Relaxed structures: Ni3Si

In Ni3Si, one Si atom in 8 was replaced by Sb or Bi. All runs used one cell of 32 atoms, in which the atoms and the lattice relaxed.

Ni3Si (Pm-3m), relaxed in optB86b-vdW (VASP):
{"group": "Pm-3m", "cell": {"a": 3.486}, "sites": [["Ni", "3c", 0, 0.5, 0.5], ["Si", "1a", 0, 0, 0]]}

Ni3Si (Pm-3m), relaxed in MS-B86bl (VASP):
{"group": "Pm-3m", "cell": {"a": 3.465}, "sites": [["Ni", "3c", 0, 0.5, 0.5], ["Si", "1a", 0, 0, 0]]}

Sb substituting for Si in Ni3Si (Pm-3m), 1 in 8, relaxed in r2SCAN (our DFT code):
{"group": "Pm-3m", "cell": {"a": 6.989}, "sites": [["Ni", "12i", 0, 0.2575, 0.2575], ["Ni", "12j", 0.2518, 0.2518, 0.5], ["Sb", "1a", 0, 0, 0], ["Si", "1b", 0.5, 0.5, 0.5], ["Si", "3c", 0, 0.5, 0.5], ["Si", "3d", 0, 0, 0.5]]}

Sb substituting for Si in Ni3Si (Pm-3m), 1 in 8, relaxed in PBEsol (our DFT code):
{"group": "Pm-3m", "cell": {"a": 6.98}, "sites": [["Ni", "12i", 0, 0.2573, 0.2573], ["Ni", "12j", 0.2517, 0.2517, 0.5], ["Sb", "1a", 0, 0, 0], ["Si", "1b", 0.5, 0.5, 0.5], ["Si", "3c", 0, 0.5, 0.5], ["Si", "3d", 0, 0, 0.5]]}

Sb substituting for Si in Ni3Si (Pm-3m), 1 in 8, relaxed in MS-B86bl (VASP):
{"group": "Pm-3m", "cell": {"a": 6.989}, "sites": [["Ni", "12i", 0, 0.2577, 0.2577], ["Ni", "12j", 0.2515, 0.2515, 0.5], ["Sb", "1a", 0, 0, 0], ["Si", "1b", 0.5, 0.5, 0.5], ["Si", "3c", 0, 0.5, 0.5], ["Si", "3d", 0, 0, 0.5]]}

Sb substituting for Si in Ni3Si (Pm-3m), 1 in 8, relaxed in HSE06 (our DFT code):
{"group": "Pm-3m", "cell": {"a": 6.98}, "sites": [["Ni", "12i", 0, 0.2572, 0.2572], ["Ni", "12j", 0.2518, 0.2518, 0.5], ["Sb", "1a", 0, 0, 0], ["Si", "1b", 0.5, 0.5, 0.5], ["Si", "3c", 0, 0.5, 0.5], ["Si", "3d", 0, 0, 0.5]]}

Bi substituting for Si in Ni3Si (Pm-3m), 1 in 8, relaxed in r2SCAN (our DFT code):
{"group": "Pm-3m", "cell": {"a": 7.016}, "sites": [["Bi", "1a", 0, 0, 0], ["Ni", "12i", 0, 0.2613, 0.2613], ["Ni", "12j", 0.2526, 0.2526, 0.5], ["Si", "1b", 0.5, 0.5, 0.5], ["Si", "3c", 0, 0.5, 0.5], ["Si", "3d", 0, 0, 0.5]]}

Bi substituting for Si in Ni3Si (Pm-3m), 1 in 8, relaxed in PBEsol (our DFT code):
{"group": "Pm-3m", "cell": {"a": 7.006}, "sites": [["Bi", "1a", 0, 0, 0], ["Ni", "12i", 0, 0.2609, 0.2609], ["Ni", "12j", 0.2525, 0.2525, 0.5], ["Si", "1b", 0.5, 0.5, 0.5], ["Si", "3c", 0, 0.5, 0.5], ["Si", "3d", 0, 0, 0.5]]}

Bi substituting for Si in Ni3Si (Pm-3m), 1 in 8, relaxed in optB86b-vdW (VASP):
{"group": "Pm-3m", "cell": {"a": 7.058}, "sites": [["Bi", "1a", 0, 0, 0], ["Ni", "12i", 0, 0.2612, 0.2612], ["Ni", "12j", 0.2526, 0.2526, 0.5], ["Si", "1b", 0.5, 0.5, 0.5], ["Si", "3c", 0, 0.5, 0.5], ["Si", "3d", 0, 0, 0.5]]}

Bi substituting for Si in Ni3Si (Pm-3m), 1 in 8, relaxed in MS-B86bl (VASP):
{"group": "Pm-3m", "cell": {"a": 7.015}, "sites": [["Bi", "1a", 0, 0, 0], ["Ni", "12i", 0, 0.2614, 0.2614], ["Ni", "12j", 0.2529, 0.2529, 0.5], ["Si", "1b", 0.5, 0.5, 0.5], ["Si", "3c", 0, 0.5, 0.5], ["Si", "3d", 0, 0, 0.5]]}

Bi substituting for Si in Ni3Si (Pm-3m), 1 in 8, relaxed in HSE06 (our DFT code):
{"group": "Pm-3m", "cell": {"a": 7.006}, "sites": [["Bi", "1a", 0, 0, 0], ["Ni", "12i", 0, 0.2608, 0.2608], ["Ni", "12j", 0.2526, 0.2526, 0.5], ["Si", "1b", 0.5, 0.5, 0.5], ["Si", "3c", 0, 0.5, 0.5], ["Si", "3d", 0, 0, 0.5]]}
